Relaxed structures: In7Pb2

In In7Pb2, every Pb atom was replaced by Zn or Sb. Each began in the structure of In7Pb2, and the atoms and the lattice relaxed within its symmetry.

In7Pb2 (P-31m), relaxed in PBEsol (our DFT code):
{"group": "P-31m", "cell": {"a": 5.875, "c": 8.037}, "sites": [["In", "1a", 0, 0, 0], ["In", "6k", 0, 0.3308, 0.3375], ["Pb", "2c", "1/3", "2/3", 0]]}

In7Pb2 (P-31m), relaxed in vdW-DF-cx (VASP):
{"group": "P-31m", "cell": {"a": 5.886, "c": 8.104}, "sites": [["In", "1a", 0, 0, 0], ["In", "6k", 0, 0.331, 0.3365], ["Pb", "2c", "1/3", "2/3", 0]]}

In7Pb2 (P-31m), relaxed in MS-PBEl (VASP):
{"group": "P-31m", "cell": {"a": 5.927, "c": 8.101}, "sites": [["In", "1a", 0, 0, 0], ["In", "6k", 0, 0.3316, 0.3369], ["Pb", "2c", "1/3", "2/3", 0]]}

In7Pb2 (P-31m), relaxed in HSE12s (our DFT code):
{"group": "P-31m", "cell": {"a": 5.96, "c": 8.123}, "sites": [["In", "1a", 0, 0, 0], ["In", "6k", 0, 0.3313, 0.3372], ["Pb", "2c", "1/3", "2/3", 0]]}

In7Pb2 (P-31m), relaxed in vdW-DF-C09 (SIESTA):
{"group": "P-31m", "cell": {"a": 5.938, "c": 8.079}, "sites": [["In", "1a", 0, 0, 0], ["In", "6k", 0, 0.3305, 0.3377], ["Pb", "2c", "1/3", "2/3", 0]]}

In7Zn2 (P-31m), unstable to distortion according to a learned potential, relaxed in r2SCAN (our DFT code) (doubtful: it relaxed to a cell whose proportions differ from the given one's by over 8%):
{"group": "P-31m", "cell": {"a": 6.221, "c": 6.485}, "sites": [["In", "1a", 0, 0, 0], ["In", "6k", 0, 0.3531, 0.3168], ["Zn", "2c", "1/3", "2/3", 0]]}

In7Zn2 (P-31m), unstable to distortion according to a learned potential, relaxed in MS-PBEl (VASP):
{"group": "P-31m", "cell": {"a": 5.97, "c": 6.942}, "sites": [["In", "1a", 0, 0, 0], ["In", "6k", 0, 0.3472, 0.3187], ["Zn", "2c", "1/3", "2/3", 0]]}

In7Zn2 (P-31m), unstable to distortion according to a learned potential, relaxed in HSE12s (our DFT code):
{"group": "P-31m", "cell": {"a": 6.024, "c": 7.001}, "sites": [["In", "1a", 0, 0, 0], ["In", "6k", 0, 0.3454, 0.3212], ["Zn", "2c", "1/3", "2/3", 0]]}

In7Zn2 (P-31m), unstable to distortion according to a learned potential, relaxed in HSE06 (our DFT code):
{"group": "P-31m", "cell": {"a": 6.025, "c": 6.999}, "sites": [["In", "1a", 0, 0, 0], ["In", "6k", 0, 0.346, 0.3205], ["Zn", "2c", "1/3", "2/3", 0]]}

In7Zn2 (P-31m), unstable to distortion according to a learned potential, relaxed in vdW-DF-C09 (SIESTA):
{"group": "P-31m", "cell": {"a": 5.985, "c": 6.937}, "sites": [["In", "1a", 0, 0, 0], ["In", "6k", 0, 0.3473, 0.3188], ["Zn", "2c", "1/3", "2/3", 0]]}

In7Sb2 (P-31m), unstable to distortion according to a learned potential, relaxed in vdW-DF-cx (VASP):
{"group": "P-31m", "cell": {"a": 5.654, "c": 8.574}, "sites": [["In", "1a", 0, 0, 0], ["In", "6k", 0, 0.3344, 0.3315], ["Sb", "2c", "1/3", "2/3", 0]]}

In7Sb2 (P-31m), unstable to distortion according to a learned potential, relaxed in r2SCAN (our DFT code):
{"group": "P-31m", "cell": {"a": 5.672, "c": 8.692}, "sites": [["In", "1a", 0, 0, 0], ["In", "6k", 0, 0.3352, 0.3312], ["Sb", "2c", "1/3", "2/3", 0]]}

In7Sb2 (P-31m), unstable to distortion according to a learned potential, relaxed in MS-PBEl (VASP):
{"group": "P-31m", "cell": {"a": 5.655, "c": 8.626}, "sites": [["In", "1a", 0, 0, 0], ["In", "6k", 0, 0.3358, 0.3305], ["Sb", "2c", "1/3", "2/3", 0]]}

In7Sb2 (P-31m), unstable to distortion according to a learned potential, relaxed in HSE12s (our DFT code):
{"group": "P-31m", "cell": {"a": 5.686, "c": 8.672}, "sites": [["In", "1a", 0, 0, 0], ["In", "6k", 0, 0.3358, 0.33], ["Sb", "2c", "1/3", "2/3", 0]]}

In7Sb2 (P-31m), unstable to distortion according to a learned potential, relaxed in HSE06 (our DFT code):
{"group": "P-31m", "cell": {"a": 5.691, "c": 8.671}, "sites": [["In", "1a", 0, 0, 0], ["In", "6k", 0, 0.3356, 0.3299], ["Sb", "2c", "1/3", "2/3", 0]]}

In7Sb2 (P-31m), unstable to distortion according to a learned potential, relaxed in vdW-DF-C09 (SIESTA):
{"group": "P-31m", "cell": {"a": 5.688, "c": 8.668}, "sites": [["In", "1a", 0, 0, 0], ["In", "6k", 0, 0.334, 0.3317], ["Sb", "2c", "1/3", "2/3", 0]]}

In7Zn2 (P-31m), held on the lattice of In7Pb2, relaxed in PBEsol (our DFT code):
{"group": "P-31m", "cell": {"a": 5.877, "c": 8.033}, "sites": [["In", "1a", 0, 0, 0], ["In", "6k", 0, 0.3469, 0.3159], ["Zn", "2c", "1/3", "2/3", 0]]}

In7Zn2 (P-31m), held on the lattice of In7Pb2, relaxed in r2SCAN (our DFT code):
{"group": "P-31m", "cell": {"a": 5.943, "c": 8.097}, "sites": [["In", "1a", 0, 0, 0], ["In", "6k", 0, 0.3504, 0.313], ["Zn", "2c", "1/3", "2/3", 0]]}

In7Zn2 (P-31m), held on the lattice of In7Pb2, relaxed in MS-PBEl (VASP):
{"group": "P-31m", "cell": {"a": 5.927, "c": 8.102}, "sites": [["In", "1a", 0, 0, 0], ["In", "6k", 0, 0.3463, 0.3165], ["Zn", "2c", "1/3", "2/3", 0]]}

In7Zn2 (P-31m), held on the lattice of In7Pb2, relaxed in HSE12s (our DFT code):
{"group": "P-31m", "cell": {"a": 5.962, "c": 8.118}, "sites": [["In", "1a", 0, 0, 0], ["In", "6k", 0, 0.3453, 0.3185], ["Zn", "2c", "1/3", "2/3", 0]]}

In7Zn2 (P-31m), held on the lattice of In7Pb2, relaxed in HSE06 (our DFT code):
{"group": "P-31m", "cell": {"a": 5.954, "c": 8.149}, "sites": [["In", "1a", 0, 0, 0], ["In", "6k", 0, 0.3456, 0.318], ["Zn", "2c", "1/3", "2/3", 0]]}

In7Zn2 (P-31m), held on the lattice of In7Pb2, relaxed in vdW-DF-C09 (SIESTA):
{"group": "P-31m", "cell": {"a": 5.935, "c": 8.088}, "sites": [["In", "1a", 0, 0, 0], ["In", "6k", 0, 0.3482, 0.3143], ["Zn", "2c", "1/3", "2/3", 0]]}
